Relaxed structures: CrTi2NbN4

In CrTi2NbN4, every Ti atom was replaced by V, Zr or Hf. Each began in the structure of CrTi2NbN4, and the atoms and the lattice relaxed within its symmetry.

CrTi2NbN4 (I-4m2), spin-polarized, relaxed in PBEsol (VASP):
{"group": "I-4m2", "cell": {"a": 4.237, "c": 8.441}, "sites": [["Cr", "2b", 0, 0, 0.5], ["N", "4e", 0, 0, 0.2543], ["N", "4f", 0, 0.5, 0.5047], ["Nb", "2c", 0, 0.5, 0.25], ["Ti", "2a", 0, 0, 0], ["Ti", "2d", 0, 0.5, 0.75]]}

CrV2NbN4 (I-4m2), spin-polarized, unstable to distortion according to a learned potential, relaxed in PBEsol (VASP) (doubtful):
{"group": "I-4m2", "cell": {"a": 4.179, "c": 8.306}, "sites": [["Cr", "2b", 0, 0, 0.5], ["N", "4e", 0, 0, 0.2535], ["N", "4f", 0, 0.5, 0.5066], ["Nb", "2c", 0, 0.5, 0.25], ["V", "2a", 0, 0, 0], ["V", "2d", 0, 0.5, 0.75]]}

CrZr2NbN4 (I-4m2), spin-polarized, relaxed in PBEsol (VASP):
{"group": "I-4m2", "cell": {"a": 4.436, "c": 8.791}, "sites": [["Cr", "2b", 0, 0, 0.5], ["N", "4e", 0, 0, 0.2612], ["N", "4f", 0, 0.5, 0.0012], ["Nb", "2c", 0, 0.5, 0.25], ["Zr", "2a", 0, 0, 0], ["Zr", "2d", 0, 0.5, 0.75]]}

CrHf2NbN4 (I-4m2), spin-polarized, relaxed in PBEsol (VASP):
{"group": "I-4m2", "cell": {"a": 4.4, "c": 8.749}, "sites": [["Cr", "2b", 0, 0, 0.5], ["Hf", "2a", 0, 0, 0], ["Hf", "2d", 0, 0.5, 0.75], ["N", "4e", 0, 0, 0.2581], ["N", "4f", 0, 0.5, 0.502], ["Nb", "2c", 0, 0.5, 0.25]]}

CrHf2NbN4 (I-4m2), held on the lattice of CrTi2NbN4, spin-polarized, relaxed in r2SCAN (VASP):
{"group": "I-4m2", "cell": {"a": 4.28, "c": 8.544}, "sites": [["Cr", "2b", 0, 0, 0.5], ["Hf", "2a", 0, 0, 0], ["Hf", "2d", 0, 0.5, 0.75], ["N", "4e", 0, 0, 0.2594], ["N", "4f", 0, 0.5, 0.5025], ["Nb", "2c", 0, 0.5, 0.25]]}

CrHf2NbN4 (I-4m2), held on the lattice of CrTi2NbN4, spin-polarized, relaxed in PBEsol (VASP):
{"group": "I-4m2", "cell": {"a": 4.237, "c": 8.441}, "sites": [["Cr", "2b", 0, 0, 0.5], ["Hf", "2a", 0, 0, 0], ["Hf", "2d", 0, 0.5, 0.75], ["N", "4e", 0, 0, 0.2589], ["N", "4f", 0, 0.5, 0.5007], ["Nb", "2c", 0, 0.5, 0.25]]}
